Monoclinic IrNi3B2 from first principles

The starting structure is a calculated one from the Alexandria database (agm005596408).

Structure relaxed by r2SCAN in our DFT code. Also run on that structure: the hybrid HSE06 (our DFT code). Relaxed separately: PBEsol (our DFT code) and the machine-learned potential SevenNet-l3i5.

Computing times, on virtual CPUs of a shared AMD EPYC server
Method | k-points | One run
r2SCAN (our DFT code) | 8×8×5 | 97 s on 1 CPU
r2SCAN (VASP) | 8×8×5 | not given
PBEsol (our DFT code) | 8×8×5 | 71 s on 1 CPU
r2SCAN+rVV10 (our DFT code) | 8×8×5 | 61 s on 1 CPU
HLE17 (VASP) | 8×8×5 | not given
HSE06 (our DFT code) | 8×8×5 | 63 s on 8 CPUs
HISS (our DFT code) | 8×8×5 | 65 s on 8 CPUs
SevenNet-l3i5 | n/a | under 1 s on 1 CPU
One run is the wall time to compute the 12-atom cell from scratch, at fixed geometry with those k-points, plus any analysis of its bands, orbitals and charges, which differs between methods.

The properties listed below are for a state with no moment on Ni. HSE06 tends to make a metal's bands too wide and its moments too large, so a GGA is often nearer to measurement. The density of states is a broadened average over interpolated bands, and can be 20% or more from the value at the Fermi level itself.

The crystal is monoclinic (C2/m). Its primitive cell in fractional coordinates:
a, b, c = 3.512, 6.079, 6.042 Å; α, β, γ = 98.9°, 90°, 106.79°
B 0.8726 0.7452 0.124
B 0.1274 0.2548 0.876
B 0.6202 0.2404 0.3757
B 0.3798 0.7596 0.6243
Ni 0.9315 0.863 0.8226
Ni 0.0685 0.137 0.1774
Ni 0.8085 0.6169 0.455
Ni 0.1915 0.3831 0.545
Ni 0.6949 0.3897 0.0832
Ni 0.3051 0.6103 0.9168
Ir 0.5685 0.1369 0.702
Ir 0.4315 0.8631 0.298

Formation energy (eV/atom): r2SCAN gives −0.226, PBEsol gives −0.234, SevenNet-l3i5 gives −0.243
Volume per atom (Å³): r2SCAN gives 10.16, PBEsol gives 10.06, SevenNet-l3i5 gives 10.49
Bulk modulus (GPa): PBEsol gives 263
Density of states within 0.4 eV of E_F (states/eV per atom): r2SCAN gives 0.55, HSE06 gives 0.41, PBEsol gives 0.59
Shear modulus (GPa): PBEsol gives 53
Debye temperature from elasticity (K): PBEsol gives 346
Highest phonon at Γ (cm⁻¹): PBEsol gives 579, SevenNet-l3i5 gives 626

It has no band gap in r2SCAN. It has none in HSE06 or HISS either.

At 0 K, PBEsol finds no imaginary vibration at the zone centre, though SevenNet-l3i5 finds it unstable against strain.